Relaxed structures: CdHg2S2Se

In CdHg2S2Se, one Se atom in 6 was replaced by Cl or As. All runs used one cell of 36 atoms, in which the atoms and the lattice relaxed.

CdHg2S2Se (Cmc21), relaxed in r2SCAN+D3(BJ):
{"group": "Cmc2_1", "cell": {"a": 12.642, "b": 7.301, "c": 6.893}, "sites": [["Cd", "4a", 0, 0.323, 0.0162], ["Hg", "8b", 0.1714, 0.1629, 0.4991], ["S", "8b", 0.1674, 0.1653, 0.1283], ["Se", "4a", 0, 0.3326, 0.6327]]}

Cl substituting for Se in CdHg2S2Se (Cmc21), 1 in 6, relaxed in r2SCAN:
36
Lattice="0 -7.3612 -6.9427 -6.3893 3.6995 -6.9628 6.3893 3.6995 -6.9628" pbc="T T T"
Cd 0 2.421 -17.557
Hg -2.184 -1.189 -17.396
Hg 2.184 -1.189 -17.396
Se 0 2.486 -14.889
S -2.133 -1.139 -14.807
S 2.133 -1.139 -14.807
Cd 0 -2.303 -14.013
Cd 0 4.999 -14.004
Hg -2.161 1.294 -13.858
Hg 2.161 1.294 -13.858
Hg -3.828 -2.68 -13.809
Hg 3.828 -2.68 -13.809
Se 0 4.928 -11.355
S -4.253 -2.453 -11.329
S 4.253 -2.453 -11.329
Se 0 -2.397 -11.339
S -2.128 1.255 -11.303
S 2.128 1.255 -11.303
Cd 0 -4.922 -10.601
Cd 0 2.406 -10.504
Hg -4.215 2.513 -10.482
Hg 4.215 2.513 -10.482
Hg -2.208 -1.16 -10.427
Hg 2.208 -1.16 -10.427
Cl 0 -4.819 -7.946
S -2.144 -1.222 -7.852
S 2.144 -1.222 -7.852
S -4.263 2.438 -7.88
S 4.263 2.438 -7.88
Se 0 2.506 -7.848
Cd 0 -2.317 -7.085
Hg -2.159 1.19 -6.953
Hg 2.159 1.19 -6.953
Se 0 -2.461 -4.445
S -2.12 1.244 -4.352
S 2.12 1.244 -4.352

Cl substituting for Se in CdHg2S2Se (Cmc21), 1 in 6, relaxed in PBEsol:
36
Lattice="0 -7.2959 -6.8786 -6.3319 3.6661 -6.8978 6.3319 3.6661 -6.8978" pbc="T T T"
Cd 0 2.4 -17.388
Hg -2.167 -1.175 -17.24
Hg 2.167 -1.175 -17.24
S -2.112 -1.132 -14.675
S 2.112 -1.132 -14.675
Se 0 2.46 -14.743
Cd 0 -2.292 -13.884
Cd 0 4.955 -13.875
Hg -3.814 -2.642 -13.684
Hg 3.814 -2.642 -13.684
Hg -2.148 1.27 -13.738
Hg 2.148 1.27 -13.738
S -4.213 -2.429 -11.22
Se 0 -2.378 -11.231
S 4.213 -2.429 -11.22
S -2.111 1.24 -11.202
S 2.111 1.24 -11.202
Se 0 4.885 -11.246
Cd 0 -4.884 -10.498
Cd 0 2.381 -10.414
Hg -4.171 2.487 -10.381
Hg 4.171 2.487 -10.381
Hg -2.185 -1.149 -10.33
Hg 2.185 -1.149 -10.33
Cl 0 -4.785 -7.861
S -2.127 -1.206 -7.778
S 2.127 -1.206 -7.778
S -4.223 2.418 -7.807
S 4.223 2.418 -7.807
Se 0 2.476 -7.778
Cd 0 -2.294 -7.018
Hg -2.145 1.185 -6.884
Hg 2.145 1.185 -6.884
Se 0 -2.435 -4.397
S -2.103 1.229 -4.31
S 2.103 1.229 -4.31

Cl substituting for Se in CdHg2S2Se (Cmc21), 1 in 6, relaxed in r2SCAN+D3(BJ):
36
Lattice="0 -7.3211 -6.9129 -6.3483 3.6744 -6.9276 6.3483 3.6744 -6.9276" pbc="T T T"
Cd 0 2.402 -17.471
Hg -2.166 -1.184 -17.31
Hg 2.166 -1.184 -17.31
Se 0 2.464 -14.819
S -2.122 -1.128 -14.739
S 2.122 -1.128 -14.739
Cd 0 -2.287 -13.943
Cd 0 4.96 -13.934
Hg -3.819 -2.664 -13.759
Hg 3.819 -2.664 -13.759
Hg -2.147 1.285 -13.781
Hg 2.147 1.285 -13.781
S -4.231 -2.443 -11.286
Se 0 -2.388 -11.281
S 4.231 -2.443 -11.286
Se 0 4.891 -11.299
S -2.113 1.241 -11.243
S 2.113 1.241 -11.243
Cd 0 -4.901 -10.547
Hg -2.202 -1.163 -10.377
Hg 2.202 -1.163 -10.377
Cd 0 2.387 -10.442
Hg -4.189 2.493 -10.43
Hg 4.189 2.493 -10.43
Cl 0 -4.824 -7.898
S -2.129 -1.22 -7.817
S 2.129 -1.22 -7.817
S -4.237 2.417 -7.846
S 4.237 2.417 -7.846
Se 0 2.495 -7.803
Cd 0 -2.323 -7.06
Hg -2.146 1.178 -6.915
Hg 2.146 1.178 -6.915
Se 0 -2.447 -4.433
S -2.109 1.236 -4.33
S 2.109 1.236 -4.33

As substituting for Se in CdHg2S2Se (Cmc21), 1 in 6, relaxed in r2SCAN:
36
Lattice="0 -7.3041 -6.9253 -6.3544 3.6716 -6.946 6.3544 3.6716 -6.946" pbc="T T T"
Cd 0 2.357 -17.438
Hg -2.183 -1.181 -17.3
Hg 2.183 -1.181 -17.3
Se 0 2.452 -14.78
S -2.142 -1.23 -14.747
S 2.142 -1.23 -14.747
Cd 0 -2.353 -14.007
Cd 0 4.989 -14.005
Hg -4.397 -2.321 -13.864
Hg 4.397 -2.321 -13.864
Hg -2.183 1.172 -13.904
Hg 2.183 1.172 -13.904
Se 0 -2.412 -11.355
S -4.213 -2.454 -11.275
S 4.213 -2.454 -11.275
S -2.134 1.224 -11.313
S 2.134 1.224 -11.313
Se 0 4.902 -11.34
Cd 0 -4.955 -10.541
Cd 0 2.373 -10.541
Hg -2.167 -1.18 -10.402
Hg 2.167 -1.18 -10.402
Hg -4.169 2.481 -10.377
Hg 4.169 2.481 -10.377
As 0 -4.764 -7.944
Se 0 2.417 -7.877
S -2.135 -1.189 -7.825
S 2.135 -1.189 -7.825
S -4.234 2.499 -7.82
S 4.234 2.499 -7.82
Cd 0 -2.321 -7.006
Hg -2.215 1.225 -6.952
Hg 2.215 1.225 -6.952
Se 0 -2.439 -4.352
S -2.137 1.198 -4.391
S 2.137 1.198 -4.391

As substituting for Se in CdHg2S2Se (Cmc21), 1 in 6, relaxed in PBEsol:
36
Lattice="0 -7.2502 -6.8694 -6.2959 3.6337 -6.8786 6.2959 3.6337 -6.8786" pbc="T T T"
Cd 0 2.323 -17.282
Hg -2.16 -1.181 -17.149
Hg 2.16 -1.181 -17.149
S -2.122 -1.225 -14.614
S 2.122 -1.225 -14.614
Se 0 2.42 -14.643
Cd 0 -2.341 -13.875
Cd 0 4.937 -13.873
Hg -4.32 -2.338 -13.753
Hg 4.32 -2.338 -13.753
Hg -2.163 1.157 -13.77
Hg 2.163 1.157 -13.77
S -4.176 -2.441 -11.179
Se 0 -2.409 -11.244
S 4.176 -2.441 -11.179
S -2.115 1.2 -11.206
S 2.115 1.2 -11.206
Se 0 4.85 -11.229
Cd 0 -4.932 -10.438
Cd 0 2.34 -10.441
Hg -2.151 -1.182 -10.306
Hg 2.151 -1.182 -10.306
Hg -4.129 2.453 -10.286
Hg 4.129 2.453 -10.286
As 0 -4.745 -7.861
S -2.114 -1.187 -7.754
S 2.114 -1.187 -7.754
Se 0 2.397 -7.798
S -4.19 2.467 -7.747
S 4.19 2.467 -7.747
Cd 0 -2.32 -6.949
Hg -2.187 1.2 -6.885
Hg 2.187 1.2 -6.885
Se 0 -2.417 -4.314
S -2.121 1.187 -4.346
S 2.121 1.187 -4.346

As substituting for Se in CdHg2S2Se (Cmc21), 1 in 6, relaxed in r2SCAN+D3(BJ):
36
Lattice="0 -7.2547 -6.8909 -6.318 3.6503 -6.9152 6.318 3.6503 -6.9152" pbc="T T T"
Cd 0 2.342 -17.358
Hg -2.174 -1.173 -17.214
Hg 2.174 -1.173 -17.214
S -2.134 -1.223 -14.677
S 2.134 -1.223 -14.677
Se 0 2.44 -14.714
Cd 0 -2.339 -13.947
Cd 0 4.964 -13.943
Hg -4.377 -2.293 -13.789
Hg 4.377 -2.293 -13.789
Hg -2.172 1.167 -13.84
Hg 2.172 1.167 -13.84
Se 0 -2.392 -11.309
S -2.124 1.219 -11.265
S 2.124 1.219 -11.265
Se 0 4.877 -11.292
S -4.186 -2.438 -11.22
S 4.186 -2.438 -11.22
Cd 0 -4.92 -10.498
Cd 0 2.361 -10.499
Hg -2.152 -1.169 -10.349
Hg 2.152 -1.169 -10.349
Hg -4.145 2.467 -10.326
Hg 4.145 2.467 -10.326
As 0 -4.723 -7.916
S -2.124 -1.177 -7.789
S 2.124 -1.177 -7.789
Se 0 2.398 -7.848
S -4.212 2.495 -7.784
S 4.212 2.495 -7.784
Cd 0 -2.298 -6.968
Hg -2.206 1.224 -6.92
Hg 2.206 1.224 -6.92
S -2.125 1.189 -4.376
S 2.125 1.189 -4.376
Se 0 -2.424 -4.33
